Computed properties of Pd8AuSn6 (R-3)

The starting structure is a calculated one from the Alexandria database (agm003697303).

Method
The geometry is from PBEsol (our DFT code, 420 eV cutoff) under symmetry constraints. Single-point runs followed with the hybrid HSE06 (our DFT code) and the hybrid HSE12s (our DFT code). Values from the machine-learned potential PET-OMat-S follow a separate relaxation.

Computing times, on virtual CPUs of a shared AMD EPYC server
Method | k-points | One run
PBEsol (our DFT code) | 5×5×5 | 61 s on 1 CPU
r2SCAN (VASP) | 5×5×5 | not given
HSE12s (our DFT code) | 5×5×5 | 59 s on 12 CPUs
HSE06 (our DFT code) | 5×5×5 | 48 s on 12 CPUs
PET-OMat-S | n/a | under 1 s on 1 CPU
One run is the wall time to compute the 15-atom cell from scratch, at fixed geometry with those k-points, plus any analysis of its bands, orbitals and charges, which differs between methods.

PBEsol: This metal's shear constants change too much with the k-mesh or smearing to give. HSE06 tends to make a metal's bands too wide and its moments too large, so a GGA is often nearer to measurement. HSE12s tends to make a metal's bands too wide and its moments too large, so a GGA is often nearer to measurement. HSE12s is a refit of the screened hybrid HSE06, with more exact exchange of half the range. The density of states is a broadened average over interpolated bands, and can be 20% or more from the value at the Fermi level itself.

Structure
Trigonal, R-3 (No. 148, hexagonal axes), with a = 7.761 Å, c = 16.338 Å
Pd 6c (0, 0, 0.3256), 18f (0.0112, 0.3296, 0.0638)
Sn 18f (0.0090, 0.3224, 0.2295)
Au 3a (0, 0, 0)

Properties
Formation energy (eV/atom): PBEsol gives −0.447, PET-OMat-S gives −0.429
Volume per atom (Å³): PBEsol gives 18.94, PET-OMat-S gives 19.92
Bulk modulus (GPa): PBEsol gives 123, PET-OMat-S gives 99
Density of states within 0.4 eV of E_F (states/eV per atom): PBEsol gives 0.38, HSE06 gives 0.32, HSE12s gives 0.32
Highest phonon at Γ (cm⁻¹): PBEsol gives 194, PET-OMat-S gives 181

It has no band gap in PBEsol. It has none in HSE12s or HSE06 either. Local-orbital PBEsol in the program CP2K disagrees on the formation energy, giving −0.299 eV/atom.

Stability
At 0 K, PET-OMat-S finds no imaginary vibration at the zone centre.